Crystal record: Al4In2PSb5 (Aem2)

Al4In2PSb5 was built from Ga6AsSb5 (Pmm2; itself made from GaSb by substitution) by replacing Ga by In, then replacing As by P, then replacing 66.7% of the In by Al in an ordered pattern.

Method
We optimised the atoms and lattice with plane-wave r2SCAN in VASP, keeping the symmetry. We then ran the hybrid HSE06 (VASP) on the result. For comparison we relaxed it with PBEsol (VASP).

Computing times, on virtual CPUs of a shared Intel Xeon server
Method | k-points | One run
r2SCAN (VASP) | 3×3×2 | not given
r2SCAN (GPAW) | 3×3×2 | 22 min on 8 CPUs
PBEsol (VASP) | 3×3×2 | not given
N12-SX (VASP) | 2×2×1 | not given
HSE06 (VASP) | 2×2×1 | not given
One run is the wall time to compute the 24-atom cell from scratch, at fixed geometry with those k-points, plus any analysis of its bands, orbitals and charges, which differs between methods.

Spin-orbit coupling is left out of the properties listed below, though the crystal holds Sb. The formation energy's elemental references include orthorhombic P.

Structure
data_Al4In2PSb5
_symmetry_space_group_name_H-M 'Aem2'
_symmetry_Int_Tables_number 39
_cell_length_a 13.107
_cell_length_b 8.775
_cell_length_c 12.344
_cell_angle_alpha 90
_cell_angle_beta 90
_cell_angle_gamma 90
loop_
_atom_site_label
_atom_site_fract_x
_atom_site_fract_y
_atom_site_fract_z
Al1 0 0 0.4955
Al2 0.1709 0.25 0.7463
In1 0.1662 0.25 0.2466
Al3 0.6512 0.0001 0.4958
In2 0.5023 0.25 0.27
P1 0.5 0 0.387
Sb1 0.1738 0.0102 0.8782
Sb2 0.6649 0.25 0.1203
Sb3 0.3422 0.25 0.1186
Sb4 0.009 0.25 0.6177

Properties
Property | Method and value
Band gap (eV) | r2SCAN gives 1.03, HSE06 gives 1.33, PBEsol gives 0.63
Formation energy (eV/atom) | r2SCAN gives −0.280, PBEsol gives −0.127
Volume per atom (Å³) | r2SCAN gives 29.58, PBEsol gives 29.28
Harmonic-mean electron mass (m_e) | PBEsol gives 0.083

In r2SCAN the gap is direct in this ordered cell; the valence edge is mainly Sb p. mBJ in the program VASP has no result, as it failed a test of convergence.

Stability
At 0 K, the machine-learned potential MACE-MPA-0+D3(BJ) finds no imaginary vibration at the zone centre.